Li2Be2CSe (P4mm)

This crystal was modelled from Li2Be2CTe (P4mm; itself made from LiBeAs by substitution) by replacing Te by Se.

Method
We optimised the atoms and lattice with plane-wave PBE+D3(BJ) in GPAW, keeping the symmetry. We then ran r2SCAN+D4 (VASP) on the result.

Computing times, on virtual CPUs of a shared server
Method | k-points | One run
PBE+D3(BJ) (GPAW) | 11×11×5 | 32 s on 2 CPUs
r2SCAN+D4 (VASP) | 11×11×5 | not given
One run is the wall time to compute the 6-atom cell from scratch, at fixed geometry with those k-points, plus any analysis of its bands, orbitals and charges, which differs between methods.

The formation energy's elemental references include diamond-cubic C. In PBE+D3(BJ), the conduction edge lies off the points of symmetry and was only roughly located, which at times puts the electron mass 10% or more off. In PBE+D3(BJ), the valence edge lies off the points of symmetry and was only roughly located, which at times puts the hole mass 10% or more off.

Structure
The crystal is tetragonal (P4mm). Its primitive cell in POSCAR format:
Li2Be2CSe
1.0
3.325 0 0
0 3.325 0
0 0 5.8087
Li Be C Se
2 2 1 1
Direct
0.5 0.5 0.3482
0 0 0.5818
0.5 0 0.0573
0 0.5 0.0573
0 0 0.1888
0.5 0.5 0.7667

Properties
Property | PBE+D3(BJ) | r2SCAN+D4
Band gap (eV) | 1.17 | 1.58
Formation energy (eV/atom) | −0.346 | n/a
Volume per atom (Å³) | 10.70 | n/a
Bulk modulus (GPa) | 85 | n/a
Harmonic-mean electron mass (m_e) | 0.712 | 0.722
Harmonic-mean hole mass (m_e) | 0.71 | 0.72
Shear modulus (GPa) | 55 | n/a
Highest TO phonon at Γ (cm⁻¹) | 689 | n/a

In PBE+D3(BJ) the gap is indirect; the valence edge is mainly C p and Se p.

Stability
At 0 K, PBE+D3(BJ) finds no imaginary vibration at the zone centre.